Hexagonal WZrS2Te2 from first principles

WZrS2Te2 was modelled from WMoS2Te2 (P-6m2; itself made from MoTe2 by substitution) by replacing Mo by Zr.

rVV10: plane-wave DFT (our DFT code), gave the structure
r2SCAN+rVV10: meta-GGA DFT (our DFT code), relaxed for itself
LDA: plane-wave DFT (Quantum ESPRESSO), relaxed for itself

Computing times, on virtual CPUs of a shared Intel Xeon (Granite Rapids) server
Method | k-points | One run
rVV10 (our DFT code) | 12×12×3 | 64 s on 1 CPU
LDA (Quantum ESPRESSO) | 12×12×3 | not given
r2SCAN+rVV10 (our DFT code) | 12×12×3 | 33 s on 1 CPU
HSEsol (our DFT code) | 7×7×2 | 4.2 min on 1 CPU
One run is the wall time to compute the 6-atom cell from scratch, at fixed geometry with those k-points, plus any analysis of its bands, orbitals and charges, which differs between methods.

The density of states is a broadened average over interpolated bands, and can be 20% or more from the value at the Fermi level itself. The formation energy's elemental references include the S8 molecule. The geometry comes from the rVV10 functional, which tends to make lattice constants too large, by up to about 3%.

The crystal is hexagonal (P-6m2). Its primitive cell in extended XYZ format, in Å:
6
Lattice="2.924 0 -1.6882 -2.924 0 -1.6882 0 14.202 0" pbc="T T T"
S -0.975 12.67 -1.688
S -0.975 1.532 -1.688
Zr -0.975 7.101 -1.688
Te 0 4.856 0
Te 0 9.346 0
W 0 0 0

Property | rVV10 | r2SCAN+rVV10 | LDA
Formation energy (eV/atom) | −0.614 | −0.721 | −0.734
Volume per atom (Å³) | 23.37 | 22.64 | 21.25
Bulk modulus (GPa) | 43 | 42 | n/a
Density of states at E_F (states/eV per atom) | 0.60 | 0.56 | 0.51
Shear modulus (GPa) | 11 | 9 | n/a
Highest phonon at Γ (cm⁻¹) | 383 | 408 | n/a

It has no band gap in rVV10, and the states at the Fermi level are mainly Te p and Zr d.

At 0 K, rVV10 finds no imaginary vibration at the zone centre.